Relaxed structures: Pd2Ge

Hydrostatic pressure was applied to Pd2Ge. The atoms and the lattice relaxed at each pressure.

Pd2Ge (P63/mmc), at 2.5 GPa, relaxed in PBEsol (Quantum ESPRESSO):
{"group": "P6_3/mmc", "cell": {"a": 4.255, "c": 5.523}, "sites": [["Ge", "2c", "1/3", "2/3", 0.25], ["Pd", "2a", 0, 0, 0], ["Pd", "2d", "1/3", "2/3", 0.75]]}

Pd2Ge (P63/mmc), at 5 GPa, relaxed in PBEsol (Quantum ESPRESSO):
{"group": "P6_3/mmc", "cell": {"a": 4.242, "c": 5.487}, "sites": [["Ge", "2c", "1/3", "2/3", 0.25], ["Pd", "2a", 0, 0, 0], ["Pd", "2d", "1/3", "2/3", 0.75]]}

Pd2Ge (P63/mmc), at 7.5 GPa, relaxed in PBEsol (Quantum ESPRESSO):
{"group": "P6_3/mmc", "cell": {"a": 4.23, "c": 5.456}, "sites": [["Ge", "2c", "1/3", "2/3", 0.25], ["Pd", "2a", 0, 0, 0], ["Pd", "2d", "1/3", "2/3", 0.75]]}

Pd2Ge (P63/mmc), at 10 GPa, relaxed in PBEsol (Quantum ESPRESSO):
{"group": "P6_3/mmc", "cell": {"a": 4.217, "c": 5.427}, "sites": [["Ge", "2c", "1/3", "2/3", 0.25], ["Pd", "2a", 0, 0, 0], ["Pd", "2d", "1/3", "2/3", 0.75]]}
